Relaxed structures: ScAs

Biaxial strain was applied to ScAs in the (001) plane. Positive strain is tensile. The atoms and the rest of the lattice relaxed, so that the only stress is the imposed one.

ScAs (Fm-3m), -2% biaxial strain in the (001) plane, relaxed in PBE (VASP):
{"group": "I4/mmm", "cell": {"a": 3.803, "c": 5.526}, "sites": [["As", "2b", 0, 0, 0.5], ["Sc", "2a", 0, 0, 0]]}

ScAs (Fm-3m), -1% biaxial strain in the (001) plane, relaxed in PBE (VASP):
{"group": "I4/mmm", "cell": {"a": 3.842, "c": 5.507}, "sites": [["As", "2b", 0, 0, 0.5], ["Sc", "2a", 0, 0, 0]]}

ScAs (Fm-3m), -1% biaxial strain in the (001) plane, relaxed in LDA (GPAW):
{"group": "I4/mmm", "cell": {"a": 3.748, "c": 5.37}, "sites": [["As", "2b", 0, 0, 0.5], ["Sc", "2a", 0, 0, 0]]}

ScAs (Fm-3m), +1% biaxial strain in the (001) plane, relaxed in PBE (VASP):
{"group": "I4/mmm", "cell": {"a": 3.919, "c": 5.47}, "sites": [["As", "2b", 0, 0, 0.5], ["Sc", "2a", 0, 0, 0]]}

ScAs (Fm-3m), +2% biaxial strain in the (001) plane, relaxed in PBE (VASP):
{"group": "I4/mmm", "cell": {"a": 3.958, "c": 5.452}, "sites": [["As", "2b", 0, 0, 0.5], ["Sc", "2a", 0, 0, 0]]}

ScAs (Fm-3m), +2% biaxial strain in the (001) plane, relaxed in LDA (GPAW):
{"group": "I4/mmm", "cell": {"a": 3.862, "c": 5.325}, "sites": [["As", "2b", 0, 0, 0.5], ["Sc", "2a", 0, 0, 0]]}

ScAs (Fm-3m), +2% biaxial strain in the (001) plane, relaxed in r2SCAN (VASP):
{"group": "I4/mmm", "cell": {"a": 3.954, "c": 5.444}, "sites": [["As", "2b", 0, 0, 0.5], ["Sc", "2a", 0, 0, 0]]}

ScAs (Fm-3m), +2% biaxial strain in the (001) plane, other dimensions held, relaxed in PBE (VASP):
{"group": "I4/mmm", "cell": {"a": 3.958, "c": 5.488}, "sites": [["As", "2b", 0, 0, 0.5], ["Sc", "2a", 0, 0, 0]]}

ScAs (Fm-3m), +2% biaxial strain in the (001) plane, other dimensions held, relaxed in LDA (GPAW):
{"group": "I4/mmm", "cell": {"a": 3.862, "c": 5.355}, "sites": [["As", "2b", 0, 0, 0.5], ["Sc", "2a", 0, 0, 0]]}
